Monoclinic CsHTe from first principles

This crystal was derived from CsHSe (P21/m) by replacing Se by Te.

Our DFT code relaxed the cell in r2SCAN, with our DFT code's soft PAW datasets, plane waves to 500 eV, Gaussian smearing of 0.02 eV. That geometry also served for the hybrid HSE06 (VASP). A copy was also relaxed with PBEsol (our DFT code).

Computing times, on virtual CPUs of a shared AMD EPYC server
Method | k-points | One run
r2SCAN (our DFT code) | 5×5×4 | 52 s on 1 CPU
PBEsol (our DFT code) | 5×5×4 | 32 s on 1 CPU
r2SCAN+D3(BJ)-ATM (our DFT code) | 5×5×4 | 29 s on 1 CPU
r2SCAN0 (VASP) | 3×3×2 | not given
HSE06 (VASP) | 3×3×2 | not given
HSE06+BSE (VASP) | 6×5×4 | not given
One run is the wall time to compute the 6-atom cell from scratch, at fixed geometry with those k-points, plus any analysis of its bands, orbitals and charges, which differs between methods. The time of a method with +BSE in its name includes its semilocal bands and screening, but not the run whose gap it borrows.

Spin-orbit coupling is left out of the properties listed below, though the crystal holds Te.

The crystal is monoclinic (P21/m). Its primitive cell in POSCAR format:
CsHTe
1.0
5.2056 0 -0.1299
0 6.0178 0
-1.7243 0 7.7684
H Te Cs
2 2 2
Direct
0.5288 0.25 0.8915
0.4712 0.75 0.1085
0.2413 0.25 0.7433
0.7587 0.75 0.2567
0.2552 0.25 0.2461
0.7448 0.75 0.7539

Band gap (eV): r2SCAN gives 2.90, HSE06 gives 3.39, PBEsol gives 2.37
Formation energy (eV/atom): r2SCAN gives −0.683, PBEsol gives −0.539
Volume per atom (Å³): r2SCAN gives 40.33, PBEsol gives 37.56
Mean static permittivity: r2SCAN gives 5.6, PBEsol gives 6.3

In r2SCAN the valence edge is mainly Te p; the conduction edge is mainly Cs d and Te p. r2SCAN0 typically makes a semiconductor's gap 0.7 eV too wide. The hybrid r2SCAN0 in the program VASP disagrees on the band gap, giving 4.27 eV. Local-orbital LDA in the program SIESTA has no result, as its relaxation didn't settle in 14 steps. The machine-learned potential MACE-MPA-0 has no result, as it relaxes the crystal to another structure. Excitons were added by the Bethe-Salpeter equation (HSE06+BSE, in VASP), on r2SCAN bands moved rigidly to the gap of HSE06. In tests, such excitons' binding energies lay 10 to 90% above those of published calculations. The ions are held still. In a polar crystal their screening weakens the real binding, at times severalfold if it is well under 1 eV. In HSE06+BSE, the lowest direct exciton's binding energy is 1.23 eV. The binding energy counts from the smallest direct gap, and that exciton is dark or weak.

At 0 K, r2SCAN finds no imaginary vibration at the zone centre, though PBEsol finds almost no stiffness against one strain.